Relaxed structures: Mg2CdSn3O6

In Mg2CdSn3O6, one O atom in 12 (site 2 of 3) was replaced by N, F or S. All runs used one cell of 24 atoms, in which the atoms and the lattice relaxed.

Mg2CdSn3O6 (P1), relaxed in r2SCAN+D3(BJ):
24
Lattice="-7.1404 2.7039 -0.5379 1.451 5.4058 -5.2298 1.4528 -5.4047 -5.2282" pbc="T T T"
O -0.72 1.385 -10.712
Sn -4.275 2.705 -9.085
Cd -0.526 0.002 -8.912
O 1.269 1.38 -8.806
Mg 1.672 -2.702 -7.355
O -4.07 -1.349 -7.367
O -4.069 1.351 -7.368
Mg 1.671 2.703 -7.356
O -4.071 4.056 -7.368
Sn -2.454 0.002 -7.028
Sn -2.455 5.407 -7.029
Mg -3.609 -2.701 -5.953
Mg -3.61 2.704 -5.954
O -2.171 -1.382 -5.483
O -2.172 1.385 -5.483
O -2.172 4.023 -5.484
Sn -0.472 -2.702 -5.244
Sn -0.473 2.704 -5.245
Sn -5.727 2.704 -3.856
Cd -1.978 0.001 -3.683
O -0.184 -1.378 -3.576
O -0.183 1.38 -3.577
O -0.185 4.027 -3.576
O -5.521 1.351 -2.139

Mg2CdSn3O6 (started in P1), relaxed in rVV10 (doubtful: it relaxed to a cell whose proportions differ from the given one's by over 8%):
{"group": "Cm", "cell": {"a": 14.573, "b": 5.524, "c": 5.505, "beta": 100.68}, "sites": [["Cd", "2a", 0.2949, 0.5, 0.3362], ["Mg", "2a", 0.1396, 0, 0.9304], ["Mg", "2a", 0.4762, 0, 0.5946], ["O", "4b", 0.0799, 0.2505, 0.6802], ["O", "4b", 0.2455, 0.2432, 0.0055], ["O", "4b", 0.4193, 0.2439, 0.3349], ["Sn", "2a", 0.0339, 0, 0.3561], ["Sn", "2a", 0.1981, 0.5, 0.7189], ["Sn", "2a", 0.3679, 0, 0.0227]]}

Mg2CdSn3O6 (P1), relaxed in r2SCAN+rVV10:
24
Lattice="-7.146 2.7016 -0.5284 1.46 5.4026 -5.2352 1.4606 -5.4022 -5.2346" pbc="T T T"
O -0.705 1.383 -10.719
Sn -4.267 2.702 -9.086
Cd -0.515 0.001 -8.918
O 1.28 1.378 -8.814
Mg 1.682 -2.701 -7.361
O -4.062 -1.349 -7.369
O -4.061 1.35 -7.369
Mg 1.682 2.701 -7.362
O -4.062 4.053 -7.37
Sn -2.445 0.001 -7.031
Sn -2.445 5.403 -7.031
Mg -3.605 -2.701 -5.952
Mg -3.605 2.702 -5.952
O -2.165 -1.381 -5.484
O -2.165 1.383 -5.484
O -2.165 4.021 -5.485
Sn -0.467 -2.701 -5.246
Sn -0.468 2.702 -5.246
Sn -5.728 2.702 -3.851
Cd -1.975 0 -3.683
O -0.18 -1.378 -3.578
O -0.18 1.378 -3.579
O -0.181 4.025 -3.578
O -5.522 1.35 -2.134

N substituting for O (site 2 of 3) in Mg2CdSn3O6 (P1), 1 in 12, spin-polarized, relaxed in r2SCAN+D3(BJ):
24
Lattice="-7.0981 2.5359 -0.5168 1.5444 5.3335 -5.0416 1.2812 -5.5677 -5.3559" pbc="T T T"
Sn -4.277 2.353 -9.022
Cd -0.566 -0.258 -8.894
O 1.207 1.164 -8.684
O -4.063 -1.607 -7.491
Mg 1.571 -2.868 -7.39
O -3.967 3.728 -7.353
O -4.181 1.059 -7.262
Mg 1.693 2.513 -7.281
Sn -2.506 -0.236 -7.027
Sn -2.434 5.217 -6.863
Mg -3.675 -2.968 -6.042
Mg -3.576 2.456 -5.918
O -2.191 -4.265 -5.657
O -2.302 -1.615 -5.486
O -2.142 1.167 -5.482
Sn -0.57 -2.894 -5.348
O -2.234 3.832 -5.28
Sn -0.48 2.573 -5.14
O -0.215 -1.512 -3.737
Cd -2.039 -0.212 -3.684
Sn -5.827 2.445 -3.661
O -0.04 3.957 -3.532
O -0.262 1.286 -3.412
N -5.634 1.168 -2.038

N substituting for O (site 2 of 3) in Mg2CdSn3O6 (P1), 1 in 12, spin-polarized, relaxed in rVV10 (doubtful: it relaxed to a cell whose proportions differ from the given one's by over 8%):
24
Lattice="-7.2023 2.5811 -0.5728 1.5428 5.4562 -5.118 1.2595 -5.6751 -5.4214" pbc="T T T"
Sn -4.396 2.397 -9.202
Cd -0.628 -0.246 -9.042
O 1.164 1.202 -8.795
O -4.176 -1.634 -7.609
Mg 1.572 -2.931 -7.507
O -4.067 3.814 -7.502
O -4.307 1.089 -7.391
Mg 1.709 2.584 -7.408
Sn -2.592 -0.236 -7.138
Sn -2.513 5.343 -6.984
Mg -3.762 -3.018 -6.183
Mg -3.675 2.522 -6.044
O -2.284 -4.335 -5.739
O -2.395 -1.642 -5.559
O -2.233 1.212 -5.569
Sn -0.609 -2.946 -5.431
O -2.315 3.924 -5.382
Sn -0.514 2.628 -5.227
O -0.238 -1.552 -3.78
Cd -2.059 -0.198 -3.752
Sn -5.869 2.482 -3.816
O -0.074 4.031 -3.575
O -0.28 1.312 -3.455
N -5.739 1.193 -2.1

N substituting for O (site 2 of 3) in Mg2CdSn3O6 (P1), 1 in 12, spin-polarized, relaxed in r2SCAN+rVV10:
24
Lattice="-7.103 2.5335 -0.5077 1.5528 5.3301 -5.0456 1.2879 -5.5663 -5.3625" pbc="T T T"
Sn -4.271 2.348 -9.025
Cd -0.557 -0.26 -8.899
O 1.217 1.16 -8.689
O -4.057 -1.609 -7.493
Mg 1.58 -2.868 -7.397
O -3.955 3.724 -7.359
O -4.175 1.057 -7.262
Mg 1.703 2.508 -7.285
Sn -2.498 -0.238 -7.029
Sn -2.423 5.214 -6.864
Mg -3.672 -2.968 -6.04
Mg -3.571 2.454 -5.919
O -2.184 -4.265 -5.658
O -2.297 -1.614 -5.486
O -2.135 1.166 -5.484
Sn -0.565 -2.894 -5.349
O -2.228 3.83 -5.28
Sn -0.475 2.571 -5.142
O -0.213 -1.512 -3.738
Cd -2.035 -0.211 -3.684
Sn -5.829 2.44 -3.653
O -0.037 3.954 -3.535
O -0.259 1.284 -3.414
N -5.635 1.164 -2.028

F substituting for O (site 2 of 3) in Mg2CdSn3O6 (P1), 1 in 12, relaxed in r2SCAN+D3(BJ):
24
Lattice="-7.3471 2.7463 -0.3737 1.5381 5.3147 -5.1638 1.6439 -5.4136 -5.2427" pbc="T T T"
Cd -0.416 -0.089 -8.862
Sn -4.335 2.735 -8.929
O 1.328 1.327 -8.735
Mg 1.954 -2.787 -7.37
O -3.991 1.283 -7.242
Mg 1.763 2.619 -7.24
O -4.132 4.06 -7.206
Sn -2.344 -0.033 -6.901
F -4.857 6.656 -6.356
Mg -3.553 2.66 -5.859
Mg -3.595 -2.687 -5.726
O -2.125 3.985 -5.457
O -2.112 1.347 -5.354
Sn -0.36 -2.731 -5.257
O -2.047 -1.408 -5.323
Sn -0.432 2.7 -5.261
Sn -5.712 2.839 -3.858
O 0.191 -1.379 -3.561
O 0.016 1.361 -3.641
Cd -1.74 -0.066 -3.528
O -0.196 3.986 -3.531
O -5.59 3.957 -2.011
Sn -3.925 0.024 -1.842
O -3.771 1.41 -0.312

F substituting for O (site 2 of 3) in Mg2CdSn3O6 (P1), 1 in 12, relaxed in rVV10 (doubtful: it relaxed to a cell whose proportions differ from the given one's by over 8%):
24
Lattice="-7.5232 2.8414 -0.4104 1.5355 5.449 -5.26 1.69 -5.5198 -5.2944" pbc="T T T"
Sn -4.495 2.857 -9.105
Cd -0.446 -0.046 -8.996
O 1.307 1.408 -8.863
Mg 2.035 -2.835 -7.493
O -4.093 1.333 -7.359
Mg 1.808 2.707 -7.364
O -4.303 4.178 -7.317
Sn -2.408 -0.002 -6.996
F -5.044 6.845 -6.45
Mg -3.634 2.746 -5.999
Mg -3.675 -2.718 -5.836
O -2.215 4.105 -5.57
O -2.131 -1.41 -5.376
O -2.183 1.428 -5.426
Sn -0.46 2.806 -5.374
Sn -0.383 -2.765 -5.337
Sn -5.845 2.96 -3.981
O 0.051 1.423 -3.739
O 0.219 -1.385 -3.577
Cd -1.75 -0.021 -3.582
O -0.264 4.085 -3.56
O -5.75 4.051 -2.068
Sn -4.016 0.033 -1.877
O -3.897 1.466 -0.334

F substituting for O (site 2 of 3) in Mg2CdSn3O6 (P1), 1 in 12, relaxed in r2SCAN+rVV10:
24
Lattice="-7.3556 2.7489 -0.3654 1.5431 5.3121 -5.1688 1.6546 -5.4114 -5.2467" pbc="T T T"
Cd -0.406 -0.088 -8.866
Sn -4.331 2.737 -8.929
O 1.338 1.325 -8.742
Mg 1.964 -2.786 -7.373
O -3.985 1.287 -7.245
Mg 1.77 2.616 -7.245
O -4.127 4.064 -7.206
Sn -2.336 -0.03 -6.903
F -4.852 6.655 -6.357
Mg -3.552 2.661 -5.857
Mg -3.589 -2.683 -5.723
O -2.122 3.984 -5.457
O -2.109 1.348 -5.352
Sn -0.354 -2.728 -5.258
O -2.04 -1.405 -5.324
Sn -0.429 2.7 -5.262
Sn -5.718 2.843 -3.854
O 0.194 -1.377 -3.561
O 0.017 1.361 -3.641
Cd -1.738 -0.066 -3.528
O -0.196 3.985 -3.533
O -5.594 3.959 -2.007
Sn -3.925 0.024 -1.838
O -3.775 1.411 -0.308

S substituting for O (site 2 of 3) in Mg2CdSn3O6 (P1), 1 in 12, relaxed in r2SCAN+D3(BJ):
24
Lattice="-6.9764 2.3156 -0.4653 1.7175 5.3099 -5.0283 1.1121 -5.6496 -5.5444" pbc="T T T"
Cd -0.534 -0.456 -9.1
Sn -4.104 2.034 -9.105
O 1.188 0.987 -8.825
Mg 1.564 -2.977 -7.618
O -3.897 -1.839 -7.65
Mg 1.595 2.285 -7.436
O -3.775 3.541 -7.437
O -4.161 0.841 -7.337
Sn -2.43 -0.408 -7.141
Sn -2.23 4.983 -6.829
Mg -3.614 -3.006 -6.062
Mg -3.527 2.264 -5.956
O -2.088 0.979 -5.574
Sn -0.553 -3.051 -5.508
O -2.235 -1.751 -5.529
Sn -0.399 2.407 -5.162
O -2.136 3.659 -5.247
O -0.134 -1.655 -3.874
Sn -5.663 2.196 -3.842
Cd -2 -0.332 -3.748
O 0.204 3.876 -3.627
O -0.273 1.223 -3.385
S -6.098 1.055 -1.612
O -3.348 1.203 -0.398

S substituting for O (site 2 of 3) in Mg2CdSn3O6 (P1), 1 in 12, relaxed in rVV10 (doubtful: it relaxed to a cell whose proportions differ from the given one's by over 8%):
24
Lattice="-7.1017 2.3725 -0.51 1.7203 5.4344 -5.1192 1.1077 -5.7735 -5.6377" pbc="T T T"
Cd -0.587 -0.453 -9.286
Sn -4.231 2.077 -9.312
O 1.15 1.025 -8.97
Mg 1.578 -3.043 -7.759
O -4.015 -1.865 -7.785
Mg 1.633 2.349 -7.598
O -3.884 3.633 -7.592
O -4.283 0.869 -7.485
Sn -2.507 -0.411 -7.28
Sn -2.3 5.104 -6.972
Mg -3.685 -3.072 -6.225
Mg -3.598 2.324 -6.121
O -2.17 1.012 -5.684
Sn -0.583 -3.116 -5.615
O -2.316 -1.794 -5.629
O -2.22 3.745 -5.36
Sn -0.421 2.475 -5.257
Sn -5.774 2.249 -3.951
O -0.149 -1.692 -3.938
Cd -2.037 -0.33 -3.842
O 0.162 3.961 -3.664
O -0.291 1.256 -3.43
S -6.223 1.086 -1.665
O -3.428 1.236 -0.419

S substituting for O (site 2 of 3) in Mg2CdSn3O6 (P1), 1 in 12, relaxed in r2SCAN+rVV10:
24
Lattice="-6.9791 2.3127 -0.4563 1.7264 5.3072 -5.0348 1.1188 -5.6466 -5.5512" pbc="T T T"
Cd -0.522 -0.456 -9.11
Sn -4.093 2.032 -9.107
O 1.2 0.985 -8.836
O -3.888 -1.841 -7.655
Mg 1.573 -2.975 -7.627
Mg 1.602 2.283 -7.444
O -3.766 3.538 -7.439
O -4.152 0.839 -7.339
Sn -2.42 -0.409 -7.146
Sn -2.221 4.979 -6.833
Mg -3.609 -3.004 -6.061
Mg -3.523 2.262 -5.955
O -2.08 0.978 -5.576
Sn -0.546 -3.049 -5.511
O -2.227 -1.749 -5.531
Sn -0.393 2.404 -5.166
O -2.129 3.657 -5.248
O -0.129 -1.654 -3.877
Sn -5.661 2.194 -3.834
Cd -1.996 -0.332 -3.749
O 0.212 3.874 -3.632
O -0.271 1.222 -3.387
S -6.102 1.053 -1.602
O -3.348 1.202 -0.395
